Computed properties of Cs2HgF5 (P4/mmm)

The starting structure is a calculated one from the Alexandria database (agm005865904).

How was it computed?
Our DFT code relaxed the cell in r2SCAN, with our DFT code's soft PAW datasets, plane waves to 500 eV, Gaussian smearing of 0.1 eV. A copy was also relaxed with the hybrid HSE06 (our DFT code) and PBEsol (our DFT code).

Computing times, on virtual CPUs of a shared Intel Xeon server
Method | k-points | One run
r2SCAN (our DFT code) | 6×6×9 | 2.4 min on 1 CPU
PBEsol (our DFT code) | 6×6×9 | 1.8 min on 1 CPU
r2SCAN+SOC (our DFT code) | 6×6×9 | 2.3 min on 2 CPUs
HSE12 (our DFT code) | 5×5×7 | 2 min on 4 CPUs
HSE06 (our DFT code) | 5×5×7 | 1.7 min on 4 CPUs
One run is the wall time to compute the 8-atom cell from scratch, at fixed geometry with those k-points, plus any analysis of its bands, orbitals and charges, which differs between methods.

HSE06 tends to make a metal's bands too wide and its moments too large, so a GGA is often nearer to measurement. The density of states is a broadened average over interpolated bands, and can be 20% or more from the value at the Fermi level itself.

Where are the atoms?
data_Cs2HgF5
_symmetry_space_group_name_H-M 'P4/mmm'
_symmetry_Int_Tables_number 123
_cell_length_a 6.37
_cell_length_b 6.37
_cell_length_c 4.6
_cell_angle_alpha 90
_cell_angle_beta 90
_cell_angle_gamma 90
loop_
_atom_site_label
_atom_site_fract_x
_atom_site_fract_y
_atom_site_fract_z
F1 0 0 0.5
F2 0.2335 0.2335 0
Cs1 0 0.5 0.5
Hg1 0 0 0

What is known of its stability?
At 0 K, r2SCAN finds no imaginary vibration at the zone centre.

What does the calculation predict?
Property | Method and value
Formation energy (eV/atom) | r2SCAN gives −2.171, HSE06 gives −1.971, PBEsol gives −2.008
Volume per atom (Å³) | r2SCAN gives 23.33, HSE06 gives 24.32, PBEsol gives 23.11
Bulk modulus (GPa) | PBEsol gives 17
Density of states at E_F (states/eV per atom) | r2SCAN gives 0.77, HSE06 gives 0.60, PBEsol gives 0.78
Shear modulus (GPa) | PBEsol gives 6
Debye temperature from elasticity (K) | PBEsol gives 124

It has no band gap in r2SCAN, and the states at the Fermi level are mainly F p and Hg d. It has none in HSE12 or HSE06 either. Local-orbital LDA in the program SIESTA disagrees on the volume per atom, giving 20.24 Å³. The machine-learned potential PET-MAD-S 1.6 disagrees on the Debye temperature from elasticity, giving 159 K.